Relaxed structures: YC2

In YC2, one Y atom in 16 was replaced by Mo or W. All runs used one cell of 48 atoms, in which the atoms and the lattice relaxed.

Mo substituting for Y in YC2 (I4/mmm), 1 in 16, relaxed in r2SCAN:
{"group": "I4/mmm", "cell": {"a": 10.307, "c": 12.321}, "sites": [["C", "4e", 0, 0, 0.1754], ["C", "4e", 0, 0, 0.2807], ["C", "8g", 0, 0.5, 0.1972], ["C", "16m", 0.2487, 0.2487, 0.1975], ["C", "16n", 0, 0.2398, 0.0525], ["C", "16n", 0, 0.2483, 0.4476], ["Mo", "2a", 0, 0, 0], ["Y", "2b", 0, 0, 0.5], ["Y", "4c", 0, 0.5, 0], ["Y", "8h", 0.2438, 0.2438, 0], ["Y", "16n", 0, 0.2516, 0.2505]]}

Mo substituting for Y in YC2 (I4/mmm), 1 in 16, relaxed in PBEsol:
{"group": "I4/mmm", "cell": {"a": 10.154, "c": 12.254}, "sites": [["C", "4e", 0, 0, 0.1752], ["C", "4e", 0, 0, 0.2816], ["C", "8g", 0, 0.5, 0.1966], ["C", "16m", 0.2487, 0.2487, 0.1969], ["C", "16n", 0, 0.236, 0.0532], ["C", "16n", 0, 0.2486, 0.447], ["Mo", "2a", 0, 0, 0], ["Y", "2b", 0, 0, 0.5], ["Y", "4c", 0, 0.5, 0], ["Y", "8h", 0.2445, 0.2445, 0], ["Y", "16n", 0, 0.2518, 0.2509]]}

Mo substituting for Y in YC2 (I4/mmm), 1 in 16, relaxed in r2SCAN+SOC:
{"group": "I4/mmm", "cell": {"a": 10.307, "c": 12.322}, "sites": [["C", "4e", 0, 0, 0.1755], ["C", "4e", 0, 0, 0.2807], ["C", "8g", 0, 0.5, 0.1972], ["C", "16m", 0.2487, 0.2487, 0.1975], ["C", "16n", 0, 0.2398, 0.0525], ["C", "16n", 0, 0.2483, 0.4476], ["Mo", "2a", 0, 0, 0], ["Y", "2b", 0, 0, 0.5], ["Y", "4c", 0, 0.5, 0], ["Y", "8h", 0.2438, 0.2438, 0], ["Y", "16n", 0, 0.2516, 0.2505]]}

Mo substituting for Y in YC2 (I4/mmm), 1 in 16, relaxed in HSE06:
{"group": "I4/mmm", "cell": {"a": 10.281, "c": 12.277}, "sites": [["C", "4e", 0, 0, 0.1755], ["C", "4e", 0, 0, 0.2807], ["C", "8g", 0, 0.5, 0.1972], ["C", "16m", 0.2486, 0.2486, 0.1975], ["C", "16n", 0, 0.2396, 0.0525], ["C", "16n", 0, 0.2483, 0.4476], ["Mo", "2a", 0, 0, 0], ["Y", "2b", 0, 0, 0.5], ["Y", "4c", 0, 0.5, 0], ["Y", "8h", 0.2433, 0.2433, 0], ["Y", "16n", 0, 0.2518, 0.2506]]}

W substituting for Y in YC2 (I4/mmm), 1 in 16, relaxed in r2SCAN:
48
Lattice="-7.2869 0.0002 -6.1608 -7.2869 0.0002 6.1608 -0.0002 7.2793 6.1608" pbc="T T T"
C -7.292 0.018 -2.719
C -10.949 0.011 -2.43
C -3.633 0.01 -2.429
C -7.292 3.659 -2.435
C -9.101 1.812 -0.642
C -5.482 1.812 -0.642
Y -11.011 0.015 0.004
Y -7.293 0.035 0.004
Y -3.573 0.016 0.004
Y -10.85 3.7 0.004
Y -3.738 3.708 0.004
Y -7.291 3.752 0.004
W -7.282 7.054 0.004
C -12.851 1.72 0.647
C -1.735 1.723 0.647
C -9.101 1.812 0.65
C -5.482 1.812 0.65
C -9.019 5.561 0.66
C -5.561 5.559 0.661
C -7.29 7.24 2.147
C -10.949 0.011 2.437
C -3.634 0.01 2.437
C -10.932 3.643 2.434
C -3.651 3.642 2.434
C -7.292 3.659 2.443
C -7.292 0.018 2.726
Y -12.742 1.838 3.101
Y -9.128 1.838 3.066
Y -5.455 1.838 3.067
Y -1.841 1.837 3.102
Y -12.746 5.455 3.085
Y -9.125 5.454 3.084
Y -5.459 5.455 3.084
Y -1.838 5.454 3.084
C -10.938 3.643 3.734
C -7.292 3.624 3.736
C -3.645 3.642 3.735
C -9.022 1.723 5.522
C -5.564 1.72 5.521
C -9.098 5.474 5.52
C -5.485 5.474 5.52
C -12.848 5.559 5.508
C -1.733 5.561 5.509
Y -7.292 3.571 6.165
C -9.098 5.474 6.81
C -5.485 5.474 6.81
C -7.292 3.624 8.593
C -7.29 7.24 10.182

W substituting for Y in YC2 (I4/mmm), 1 in 16, relaxed in PBEsol:
48
Lattice="-7.1755 -0.0001 -6.1268 -7.1755 -0.0001 6.1268 0.0001 7.1754 6.1268" pbc="T T T"
Y -5.372 1.812 -3.04
C -7.18 0.013 -2.683
C -10.784 0.009 -2.409
C -3.575 0.009 -2.409
C -7.18 3.607 -2.413
C -8.965 1.786 -0.646
C -5.395 1.786 -0.646
Y -10.838 0.016 0.004
Y -7.179 0.025 0.004
Y -3.521 0.015 0.004
Y -10.685 3.654 0.004
Y -7.18 3.675 0.004
Y -3.671 3.65 0.004
W -7.183 7.02 0.004
C -12.693 1.666 0.653
C -1.667 1.666 0.653
C -8.965 1.786 0.654
C -5.395 1.786 0.654
C -8.86 5.5 0.664
C -5.5 5.5 0.664
C -7.18 7.152 2.142
C -10.784 0.009 2.417
C -3.575 0.009 2.417
C -10.765 3.589 2.413
C -7.18 3.607 2.421
C -3.595 3.589 2.413
C -7.18 0.013 2.69
Y -8.988 1.812 3.048
Y -5.372 1.812 3.048
Y -1.812 1.812 3.086
Y -12.548 5.373 3.059
Y -8.987 5.373 3.075
Y -5.373 5.373 3.075
Y -1.811 5.373 3.059
C -10.77 3.589 3.721
C -7.18 3.573 3.721
C -3.59 3.589 3.721
C -8.842 1.666 5.481
C -5.517 1.666 5.481
C -8.964 5.394 5.482
C -5.396 5.394 5.482
C -12.676 5.5 5.471
C -1.684 5.5 5.471
Y -7.179 3.531 6.131
C -8.964 5.394 6.78
C -5.396 5.394 6.78
C -7.18 3.573 8.54
C -7.18 7.152 10.119

W substituting for Y in YC2 (I4/mmm), 1 in 16, relaxed in r2SCAN+SOC:
48
Lattice="-7.287 0.0002 -6.1607 -7.287 0.0002 6.1607 -0.0002 7.2791 6.1607" pbc="T T T"
C -7.292 0.018 -2.719
C -10.949 0.01 -2.43
C -3.634 0.01 -2.429
C -7.292 3.659 -2.435
C -9.101 1.812 -0.642
C -5.482 1.812 -0.642
Y -11.01 0.015 0.004
Y -7.292 0.034 0.004
Y -3.574 0.015 0.004
Y -10.853 3.699 0.004
Y -7.291 3.749 0.004
Y -3.732 3.702 0.004
W -7.287 7.062 0.004
C -12.848 1.723 0.647
C -1.736 1.724 0.647
C -9.101 1.812 0.65
C -5.482 1.812 0.65
C -9.021 5.559 0.66
C -5.561 5.559 0.66
C -7.291 7.242 2.146
C -10.949 0.01 2.437
C -3.634 0.01 2.437
C -10.932 3.643 2.434
C -3.651 3.642 2.434
C -7.292 3.659 2.443
C -7.292 0.018 2.727
Y -12.742 1.838 3.101
Y -9.128 1.838 3.067
Y -5.455 1.838 3.067
Y -1.841 1.838 3.102
Y -12.746 5.454 3.084
Y -9.125 5.454 3.084
Y -5.459 5.454 3.084
Y -1.838 5.454 3.084
C -10.938 3.643 3.734
C -7.292 3.624 3.736
C -3.645 3.642 3.735
C -9.023 1.724 5.521
C -5.561 1.723 5.521
C -9.098 5.474 5.52
C -5.485 5.474 5.52
C -12.848 5.559 5.508
C -1.734 5.559 5.509
Y -7.292 3.571 6.165
C -9.098 5.474 6.81
C -5.485 5.474 6.81
C -7.292 3.624 8.594
C -7.291 7.242 10.183

W substituting for Y in YC2 (I4/mmm), 1 in 16, relaxed in HSE06:
48
Lattice="-7.2719 -0.0001 -6.137 -7.2719 -0.0001 6.137 0.0001 7.2608 6.137" pbc="T T T"
C -7.277 0.016 -2.705
C -10.927 0.012 -2.42
C -3.626 0.012 -2.42
C -7.277 3.652 -2.427
C -9.081 1.81 -0.64
C -5.471 1.81 -0.64
Y -10.99 0.019 0.004
Y -7.277 0.046 0.004
Y -3.563 0.019 0.004
Y -10.807 3.702 0.004
Y -3.746 3.703 0.004
Y -7.276 3.759 0.004
W -7.275 7.011 0.004
C -12.831 1.707 0.644
C -1.721 1.706 0.644
C -9.081 1.81 0.648
C -5.471 1.81 0.648
C -9.004 5.548 0.659
C -5.549 5.548 0.659
C -7.276 7.217 2.145
C -10.927 0.012 2.428
C -3.626 0.012 2.427
C -10.91 3.632 2.425
C -3.643 3.632 2.425
C -7.277 3.652 2.434
C -7.277 0.016 2.712
Y -12.713 1.834 3.092
Y -9.113 1.835 3.051
Y -5.441 1.835 3.052
Y -1.841 1.835 3.093
Y -12.716 5.439 3.075
Y -9.109 5.439 3.07
Y -5.444 5.439 3.069
Y -1.837 5.439 3.075
C -10.915 3.632 3.72
C -7.276 3.613 3.722
C -3.638 3.632 3.72
C -8.993 1.706 5.501
C -5.559 1.707 5.5
C -12.82 5.548 5.486
C -9.079 5.461 5.499
C -5.474 5.461 5.499
C -1.732 5.548 5.486
Y -7.276 3.558 6.141
C -9.079 5.461 6.783
C -5.474 5.461 6.783
C -7.276 3.613 8.559
C -7.276 7.217 10.137

W substituting for Y in YC2 (I4/mmm), 1 in 16, relaxed in HSEsol:
48
Lattice="-7.1982 0.0002 -6.1102 -7.1982 0.0002 6.1102 -0.0002 7.1918 6.1102" pbc="T T T"
C -7.202 0.015 -2.687
C -10.818 0.012 -2.407
C -3.587 0.012 -2.407
C -7.202 3.619 -2.413
C -8.991 1.792 -0.639
C -5.414 1.792 -0.639
Y -10.877 0.018 0.004
Y -7.202 0.037 0.004
Y -3.527 0.017 0.004
Y -10.708 3.667 0.004
Y -7.203 3.709 0.004
Y -3.695 3.662 0.004
W -7.207 6.987 0.004
C -12.715 1.684 0.644
C -1.691 1.683 0.645
C -8.991 1.792 0.647
C -5.414 1.792 0.647
C -8.907 5.499 0.657
C -5.5 5.5 0.657
C -7.203 7.158 2.136
C -10.818 0.012 2.415
C -3.587 0.012 2.415
C -10.8 3.597 2.412
C -7.202 3.619 2.42
C -3.605 3.597 2.412
C -7.202 0.015 2.694
Y -9.018 1.817 3.04
Y -5.387 1.817 3.039
Y -12.585 1.817 3.079
Y -1.82 1.817 3.078
Y -12.587 5.387 3.058
Y -9.016 5.387 3.06
Y -5.389 5.386 3.06
Y -1.818 5.387 3.058
C -10.804 3.598 3.706
C -7.203 3.58 3.707
C -3.602 3.597 3.706
C -8.889 1.683 5.473
C -5.516 1.683 5.473
C -8.989 5.409 5.472
C -5.417 5.408 5.472
C -12.698 5.5 5.461
C -1.709 5.499 5.461
Y -7.202 3.531 6.114
C -8.989 5.409 6.756
C -5.417 5.408 6.756
C -7.203 3.58 8.521
C -7.203 7.158 10.092
